Relaxed structures: Hf3ZrSb2As2

Biaxial strain was applied to Hf3ZrSb2As2 in the (10-10) plane. Positive strain is tensile. The atoms and the rest of the lattice relaxed, so that the only stress is the imposed one.

Hf3ZrSb2As2 (P-3m1), relaxed in r2SCAN (VASP):
{"group": "P-3m1", "cell": {"a": 3.907, "c": 26.375}, "sites": [["As", "1a", 0, 0, 0], ["As", "1b", 0, 0, 0.5], ["As", "2c", 0, 0, 0.2522], ["Hf", "2d", "1/3", "2/3", 0.3049], ["Hf", "2d", "1/3", "2/3", 0.4467], ["Hf", "2d", "1/3", "2/3", 0.9464], ["Sb", "2d", "1/3", "2/3", 0.1243], ["Sb", "2d", "1/3", "2/3", 0.6241], ["Zr", "2d", "1/3", "2/3", 0.803]]}

Hf3ZrSb2As2 (P-3m1), relaxed in PBEsol (VASP):
{"group": "P-3m1", "cell": {"a": 3.865, "c": 26.288}, "sites": [["As", "1a", 0, 0, 0], ["As", "1b", 0, 0, 0.5], ["As", "2c", 0, 0, 0.2518], ["Hf", "2d", "1/3", "2/3", 0.3047], ["Hf", "2d", "1/3", "2/3", 0.4467], ["Hf", "2d", "1/3", "2/3", 0.9464], ["Sb", "2d", "1/3", "2/3", 0.1245], ["Sb", "2d", "1/3", "2/3", 0.6242], ["Zr", "2d", "1/3", "2/3", 0.803]]}

Hf3ZrSb2As2 (P-3m1), -1.5% biaxial strain in the (10-10) plane, relaxed in r2SCAN (VASP):
{"group": "C2/m", "cell": {"a": 6.876, "b": 3.849, "c": 25.98, "beta": 90.01}, "sites": [["As", "2b", 0, 0.5, 0], ["As", "2d", 0, 0.5, 0.5], ["As", "4i", 0.0001, 0.5, 0.7522], ["Hf", "4i", 0.1697, 0, 0.4464], ["Hf", "4i", 0.1698, 0, 0.8049], ["Hf", "4i", 0.1699, 0, 0.9467], ["Sb", "4i", 0.16, 0, 0.6243], ["Sb", "4i", 0.16, 0, 0.1241], ["Zr", "4i", 0.1697, 0, 0.303]]}

Hf3ZrSb2As2 (P-3m1), -1.5% biaxial strain in the (10-10) plane, relaxed in PBEsol (VASP):
{"group": "C2/m", "cell": {"a": 6.809, "b": 3.807, "c": 25.893, "beta": 90.01}, "sites": [["As", "2b", 0, 0.5, 0], ["As", "2d", 0, 0.5, 0.5], ["As", "4i", 0, 0.5, 0.7518], ["Hf", "4i", 0.1701, 0, 0.4464], ["Hf", "4i", 0.1701, 0, 0.8047], ["Hf", "4i", 0.1702, 0, 0.9467], ["Sb", "4i", 0.159, 0, 0.6245], ["Sb", "4i", 0.1591, 0, 0.1242], ["Zr", "4i", 0.1701, 0, 0.303]]}

Hf3ZrSb2As2 (P-3m1), +1.5% biaxial strain in the (10-10) plane, relaxed in r2SCAN (VASP):
{"group": "C2/m", "cell": {"a": 6.668, "b": 3.966, "c": 26.771, "beta": 90.0}, "sites": [["As", "2a", 0, 0, 0], ["As", "2c", 0, 0, 0.5], ["As", "4i", 0.0001, 0, 0.7523], ["Hf", "4i", 0.1637, 0.5, 0.0533], ["Hf", "4i", 0.1637, 0.5, 0.1951], ["Hf", "4i", 0.1639, 0.5, 0.5536], ["Sb", "4i", 0.1728, 0.5, 0.3758], ["Sb", "4i", 0.1728, 0.5, 0.8759], ["Zr", "4i", 0.1639, 0.5, 0.697]]}

Hf3ZrSb2As2 (P-3m1), +1.5% biaxial strain in the (10-10) plane, relaxed in PBEsol (VASP):
{"group": "C2/m", "cell": {"a": 6.589, "b": 3.923, "c": 26.682, "beta": 90.01}, "sites": [["As", "2a", 0, 0, 0], ["As", "2c", 0, 0, 0.5], ["As", "4i", 0, 0, 0.7519], ["Hf", "4i", 0.1633, 0.5, 0.0533], ["Hf", "4i", 0.1633, 0.5, 0.1953], ["Hf", "4i", 0.1634, 0.5, 0.5536], ["Sb", "4i", 0.1738, 0.5, 0.3756], ["Sb", "4i", 0.1738, 0.5, 0.8758], ["Zr", "4i", 0.1634, 0.5, 0.697]]}

Hf3ZrSb2As2 (P-3m1), +3% biaxial strain in the (10-10) plane, relaxed in r2SCAN (VASP):
{"group": "C2/m", "cell": {"a": 6.582, "b": 4.024, "c": 27.167, "beta": 90.01}, "sites": [["As", "2b", 0, 0.5, 0], ["As", "2d", 0, 0.5, 0.5], ["As", "4i", 0.0001, 0.5, 0.2523], ["Hf", "4i", 0.1611, 0, 0.6951], ["Hf", "4i", 0.1611, 0, 0.5533], ["Hf", "4i", 0.1615, 0, 0.0536], ["Sb", "4i", 0.178, 0, 0.8758], ["Sb", "4i", 0.1781, 0, 0.376], ["Zr", "4i", 0.1614, 0, 0.197]]}

Hf3ZrSb2As2 (P-3m1), +3% biaxial strain in the (10-10) plane, relaxed in PBEsol (VASP):
{"group": "C2/m", "cell": {"a": 6.498, "b": 3.981, "c": 27.076, "beta": 90.01}, "sites": [["As", "2a", 0, 0, 0], ["As", "2c", 0, 0, 0.5], ["As", "4i", 0, 0, 0.2481], ["Hf", "4i", 0.1602, 0.5, 0.0534], ["Hf", "4i", 0.1603, 0.5, 0.1953], ["Hf", "4i", 0.1605, 0.5, 0.5536], ["Sb", "4i", 0.1801, 0.5, 0.3756], ["Sb", "4i", 0.1802, 0.5, 0.8758], ["Zr", "4i", 0.1604, 0.5, 0.697]]}

Hf3ZrSb2As2 (P-3m1), +3% biaxial strain in the (10-10) plane, other dimensions held, relaxed in r2SCAN (VASP):
{"group": "C2/m", "cell": {"a": 6.768, "b": 4.024, "c": 27.167, "beta": 90.0}, "sites": [["As", "2a", 0, 0, 0], ["As", "2c", 0, 0, 0.5], ["As", "4i", 0.0001, 0, 0.7475], ["Hf", "4i", 0.1638, 0.5, 0.4469], ["Hf", "4i", 0.1638, 0.5, 0.3048], ["Hf", "4i", 0.1641, 0.5, 0.9465], ["Sb", "4i", 0.1721, 0.5, 0.1241], ["Sb", "4i", 0.1722, 0.5, 0.624], ["Zr", "4i", 0.164, 0.5, 0.8027]]}

Hf3ZrSb2As2 (P-3m1), +3% biaxial strain in the (10-10) plane, other dimensions held, relaxed in PBEsol (VASP):
{"group": "C2/m", "cell": {"a": 6.694, "b": 3.981, "c": 27.076, "beta": 90.0}, "sites": [["As", "2b", 0, 0.5, 0], ["As", "2d", 0, 0.5, 0.5], ["As", "4i", 0, 0.5, 0.248], ["Hf", "4i", 0.1635, 0, 0.9469], ["Hf", "4i", 0.1636, 0, 0.8046], ["Hf", "4i", 0.1637, 0, 0.4465], ["Sb", "4i", 0.1729, 0, 0.6244], ["Sb", "4i", 0.173, 0, 0.1242], ["Zr", "4i", 0.1637, 0, 0.3027]]}
